Relaxed structures: VCoSi

The amount of Mn in VCoSi was varied, by putting it in place of one Co atom (next to 2 Si and 6 V) in cells of 24 and 12 atoms. In each cell the atoms and the lattice relaxed.

VCoSi (R-3m), relaxed in r2SCAN0:
{"group": "R-3m", "cell": {"a": 3.725, "c": 19.326}, "sites": [["Co", "3a", 0, 0, 0], ["Co", "3b", 0, 0, 0.5], ["Si", "6c", 0, 0, 0.3756], ["V", "6c", 0, 0, 0.1199]]}

Mn substituting for Co (next to 2 Si and 6 V) in VCoSi (R-3m), 12.5% Mn, spin-polarized, relaxed in r2SCAN:
{"group": "R-3m", "cell": {"a": 7.475, "c": 19.826}, "sites": [["Co", "3b", 0, 0, 0.5], ["Co", "9d", 0, 0.5, 0.5], ["Co", "9e", 0, 0.5, 0], ["Mn", "3a", 0, 0, 0], ["Si", "6c", 0, 0, 0.1258], ["Si", "18h", 0.0007, 0.5004, 0.8763], ["V", "6c", 0, 0, 0.3794], ["V", "18h", 0.0068, 0.5034, 0.6198]]}

Mn substituting for Co (next to 2 Si and 6 V) in VCoSi (R-3m), 12.5% Mn, spin-polarized, relaxed in PBEsol (doubtful):
{"group": "R-3m", "cell": {"a": 7.443, "c": 19.76}, "sites": [["Co", "3a", 0, 0, 0], ["Co", "9d", 0, 0.5, 0.5], ["Co", "9e", 0, 0.5, 0], ["Mn", "3b", 0, 0, 0.5], ["Si", "6c", 0, 0, 0.3748], ["Si", "18h", 0.0007, 0.5003, 0.3768], ["V", "6c", 0, 0, 0.1207], ["V", "18h", 0.0071, 0.5036, 0.1201]]}

Mn substituting for Co (next to 2 Si and 6 V) in VCoSi (R-3m), 12.5% Mn, spin-polarized, relaxed in r2SCAN+rVV10:
{"group": "R-3m", "cell": {"a": 7.46, "c": 19.776}, "sites": [["Co", "3b", 0, 0, 0.5], ["Co", "9d", 0, 0.5, 0.5], ["Co", "9e", 0, 0.5, 0], ["Mn", "3a", 0, 0, 0], ["Si", "6c", 0, 0, 0.1258], ["Si", "18h", 0.0007, 0.5004, 0.8764], ["V", "6c", 0, 0, 0.3794], ["V", "18h", 0.0068, 0.5034, 0.6198]]}

Mn substituting for Co (next to 2 Si and 6 V) in VCoSi (R-3m), 25% Mn, relaxed in r2SCAN:
12
Lattice="-1.8598 3.2212 0 1.8598 3.2212 0 0 -2.1475 -13.3311" pbc="T T T"
Co 0 4.295 -13.279
Si 0 0 -12.472
V 0 4.295 -10.935
Co 0 0 -9.998
V 0 2.147 -9.062
Si 0 0 -7.525
Co 0 2.147 -6.717
Si 0 4.295 -5.815
V 0 2.147 -4.272
Mn 0 4.295 -3.333
V 0 0 -2.394
Si 0 4.295 -0.85

Mn substituting for Co (next to 2 Si and 6 V) in VCoSi (R-3m), 25% Mn, relaxed in PBEsol:
12
Lattice="-1.8511 3.2062 0 1.8511 3.2062 0 0 -2.1374 -13.3162" pbc="T T T"
Co 0 4.275 -13.267
Si 0 0 -12.449
V 0 4.275 -10.92
Co 0 0 -9.987
V 0 2.137 -9.054
Si 0 0 -7.525
Co 0 2.137 -6.707
Si 0 4.275 -5.793
V 0 2.137 -4.26
Mn 0 4.275 -3.329
V 0 0 -2.398
Si 0 4.275 -0.865

Mn substituting for Co (next to 2 Si and 6 V) in VCoSi (R-3m), 25% Mn, relaxed in r2SCAN+rVV10:
12
Lattice="-1.8558 3.2144 0 1.8558 3.2144 0 0 -2.1429 -13.3058" pbc="T T T"
Co 0 4.286 -13.254
Si 0 0 -12.448
V 0 4.286 -10.913
Co 0 0 -9.979
V 0 2.143 -9.045
Si 0 0 -7.511
Co 0 2.143 -6.704
Si 0 4.286 -5.804
V 0 2.143 -4.263
Mn 0 4.286 -3.326
V 0 0 -2.39
Si 0 4.286 -0.849
